Crystal record: W2Pt2S6TeSe (Cm)

W2Pt2S6TeSe was built from NbPtS3Se (Pm; itself made from PtS2 by substitution) by replacing 50% of the Se by Te in an ordered pattern, then replacing Nb by W.

We optimised the atoms and lattice with plane-wave PBEsol in our DFT code, keeping the symmetry. We then ran the hybrid HSE06 (our DFT code) and mTASK (VASP) on the result.

Computing times, on virtual CPUs of a shared AMD EPYC server
Method | k-points | One run
PBEsol (our DFT code) | 6×6×6 | 1.9 min on 1 CPU
r2SCAN (GPAW) | 6×6×6 | not given
mTASK (VASP) | 6×6×6 | not given
HSEsol (our DFT code) | 3×3×3 | 74 s on 2 CPUs
HSE06 (our DFT code) | 6×6×6 | 2.5 min on 8 CPUs
One run is the wall time to compute the 12-atom cell from scratch, at fixed geometry with those k-points, plus any analysis of its bands, orbitals and charges, which differs between methods.

The formation energy's elemental references include the S8 molecule. HSE06 tends to make a metal's bands too wide and its moments too large, so a GGA is often nearer to measurement. mTASK is a more strongly nonlocal form of the meta-GGA TASK, made for the gaps of low-dimensional materials. The density of states is a broadened average over interpolated bands, and can be 20% or more from the value at the Fermi level itself.

data_W2Pt2S6TeSe
_symmetry_space_group_name_H-M 'Cm'
_symmetry_Int_Tables_number 8
_cell_length_a 11.124
_cell_length_b 6.94
_cell_length_c 8.148
_cell_angle_alpha 90
_cell_angle_beta 131.91
_cell_angle_gamma 90
loop_
_atom_site_label
_atom_site_fract_x
_atom_site_fract_y
_atom_site_fract_z
S1 0.2085 0.2464 0.172
S2 0.0064 0 0.3569
S3 0.5503 0 0.343
S4 0.3175 0.2495 0.8351
Te1 0.9538 0 0.6482
Se1 0.4674 0 0.6609
W1 0.2198 0.2025 0.4649
Pt1 0.0132 0 0.0347
Pt2 0.5173 0 0.0122

Property | Method and value
Formation energy (eV/atom) | PBEsol gives −0.392
Volume per atom (Å³) | PBEsol gives 19.51
Density of states within 0.4 eV of E_F (states/eV per atom) | PBEsol gives 0.36, HSE06 gives 0.23, mTASK gives 0.27

It has no band gap in PBEsol, and the states at the Fermi level are mainly W d and S p. It has none in HSE06 either. The machine-learned potential SevenNet-l3i5 has no result, as it relaxes the parent to another structure.